Relaxed structures: CrGaF4

In CrGaF4, one Ga atom in 6 was replaced by Zn or Ge. All runs used one cell of 36 atoms, in which the atoms and the lattice relaxed.

CrGaF4 (C2/c), spin-polarized, relaxed in r2SCAN:
{"group": "C2/c", "cell": {"a": 12.761, "b": 4.879, "c": 5.385, "beta": 106.6}, "sites": [["Cr", "4c", 0.25, 0.25, 0], ["F", "8f", 0.1072, 0.1008, 0.9341], ["F", "8f", 0.2056, 0.4466, 0.676], ["Ga", "4e", 0, 0.2455, 0.25]]}

CrGaF4 (C2/c), spin-polarized, relaxed in PBEsol:
{"group": "C2/c", "cell": {"a": 12.646, "b": 4.855, "c": 5.357, "beta": 105.49}, "sites": [["Cr", "4d", 0.25, 0.25, 0.5], ["F", "8f", 0.1072, 0.1017, 0.4423], ["F", "8f", 0.2037, 0.4472, 0.1774], ["Ga", "4e", 0, 0.2526, 0.75]]}

Zn substituting for Ga in CrGaF4 (C2/c), 1 in 6, spin-polarized, relaxed in r2SCAN:
36
Lattice="1.2966 -4.9273 -5.243 -4.8865 2.4972 -5.408 7.4967 2.509 -5.1482" pbc="T T T"
F 4.636 0.557 -13.379
F 1.878 -0.373 -12.908
Ga 2.909 1.392 -11.728
F 3.998 -0.439 -10.8
Cr 5.752 -1.16 -10.542
F 7.645 -1.736 -10.443
F 1.221 0.622 -10.276
F -1.301 -0.175 -9.656
F 4.985 -2.619 -9.508
F 4.934 2.207 -9.529
Ga 2.328 -1.244 -9.356
F -0.302 -2.69 -8.866
F -0.472 2.306 -8.886
F 5.886 -0.227 -8.831
Ga 2.279 3.681 -8.791
F 3.308 0.463 -8.171
Cr -1.13 -1.166 -7.979
Cr 5.022 1.214 -7.881
Cr 4.971 -3.581 -7.756
F 0.603 -0.412 -7.667
F -1.923 0.303 -7.001
F 4.28 2.759 -6.963
F 4.22 -2.068 -6.823
Ga 1.597 1.273 -6.745
F -0.953 -2.125 -6.327
F -1.053 2.769 -6.257
F 5.167 0.324 -6.145
F 2.624 -0.394 -5.478
F -3.503 1.951 -5.497
Cr -1.734 1.236 -5.293
Cr 4.37 -1.139 -5.157
F 0.002 0.478 -5.045
Ga 0.931 -1.304 -4.294
F 1.761 0.76 -2.582
F -0.713 -0.557 -2.504
Zn 0.337 0.499 -1.294

Zn substituting for Ga in CrGaF4 (C2/c), 1 in 6, spin-polarized, relaxed in PBEsol:
36
Lattice="1.2482 -4.9291 -5.2734 -4.9106 2.4769 -5.4704 7.4148 2.4823 -5.1032" pbc="T T T"
F 4.492 0.526 -13.382
F 1.732 -0.411 -12.989
Ga 2.826 1.355 -11.762
F 3.901 -0.473 -10.81
Cr 5.635 -1.196 -10.544
F 7.515 -1.795 -10.429
F 1.123 0.587 -10.316
F -1.427 -0.148 -9.664
F 4.822 -2.617 -9.485
F 4.802 2.21 -9.505
Ga 2.189 -1.27 -9.364
F -0.36 -2.664 -8.98
F -0.505 2.329 -8.956
F 5.816 -0.229 -8.868
Ga 2.223 3.592 -8.784
F 3.23 0.443 -8.155
Cr -1.195 -1.183 -8.029
Cr 4.94 1.182 -7.875
Cr 4.882 -3.585 -7.767
F 0.534 -0.439 -7.725
F -2.011 0.255 -7.014
F 4.183 2.698 -6.911
F 4.117 -2.121 -6.788
Ga 1.54 1.273 -6.733
F -0.966 -2.188 -6.399
F -1.086 2.742 -6.339
F 5.146 0.271 -6.165
F 2.578 -0.384 -5.462
F -3.558 1.923 -5.534
Cr -1.782 1.227 -5.344
Cr 4.31 -1.145 -5.144
F -0.052 0.493 -5.106
Ga 0.873 -1.372 -4.346
F -0.704 -0.57 -2.56
F 1.746 0.751 -2.591
Zn 0.321 0.463 -1.311

Ge substituting for Ga in CrGaF4 (C2/c), 1 in 6, spin-polarized, relaxed in r2SCAN:
36
Lattice="1.4612 -4.9128 -5.2652 -4.7843 2.4826 -5.2377 7.68 2.4594 -5.3272" pbc="T T T"
F 5.013 0.474 -13.508
F 2.258 -0.449 -12.89
Ga 3.257 1.313 -11.811
F 4.328 -0.454 -10.891
Cr 6.049 -1.182 -10.596
F 7.891 -1.928 -10.432
F 1.509 0.518 -10.247
F 5.255 -2.668 -9.634
F -1.067 -0.228 -9.601
F 5.209 2.242 -9.608
Ga 2.561 -1.219 -9.296
F -0.113 -2.669 -8.861
F 6.193 -0.212 -8.912
F -0.147 2.24 -8.873
Ga 2.518 3.489 -8.748
F 3.602 0.461 -8.279
Cr 5.279 -3.659 -7.953
Cr -0.947 -1.199 -7.909
Cr 5.293 1.222 -7.945
F 0.784 -0.435 -7.599
F 4.449 -2.191 -6.991
F -1.789 0.269 -6.951
F 4.472 2.73 -7.004
Ga 1.754 1.2 -6.635
Ge 1.676 -3.964 -6.373
F 5.392 0.252 -6.253
F -0.889 2.749 -6.254
F -0.78 -2.188 -6.247
F 2.809 -0.477 -5.607
F -3.498 2.025 -5.599
Cr 4.563 -1.225 -5.314
Cr -1.668 1.257 -5.275
F 0.057 0.532 -4.993
Ga 1.213 -1.162 -4.049
F 2.075 0.512 -2.984
F -0.623 -0.387 -2.214

Ge substituting for Ga in CrGaF4 (C2/c), 1 in 6, spin-polarized, relaxed in PBEsol:
36
Lattice="1.4062 -4.8927 -5.2567 -4.7879 2.4771 -5.2846 7.5797 2.4593 -5.2755" pbc="T T T"
F 4.871 0.492 -13.47
F 2.117 -0.426 -12.907
Ga 3.139 1.342 -11.809
F 4.212 -0.439 -10.847
Cr 5.924 -1.173 -10.556
F 7.737 -1.927 -10.377
F 1.419 0.538 -10.27
F 5.08 -2.617 -9.567
F -1.17 -0.187 -9.593
F 5.057 2.272 -9.558
Ga 2.465 -1.234 -9.315
F -0.141 -2.633 -8.904
F 6.112 -0.166 -8.902
F -0.189 2.275 -8.901
Ga 2.433 3.479 -8.776
F 3.509 0.476 -8.229
Cr 5.157 -3.633 -7.906
Cr -0.993 -1.193 -7.926
Cr 5.192 1.231 -7.914
F 0.731 -0.437 -7.636
F 4.349 2.7 -6.952
F 4.308 -2.197 -6.927
F -1.857 0.243 -6.945
Ga 1.696 1.237 -6.645
Ge 1.653 -3.944 -6.404
F -0.777 -2.218 -6.289
F -0.895 2.718 -6.284
F 5.34 0.238 -6.249
F 2.742 -0.45 -5.56
F -3.512 2 -5.615
Cr 4.484 -1.204 -5.277
Cr -1.692 1.251 -5.297
F 0.02 0.526 -5.017
Ga 1.161 -1.207 -4.066
F 1.998 0.524 -2.893
F -0.624 -0.392 -2.262
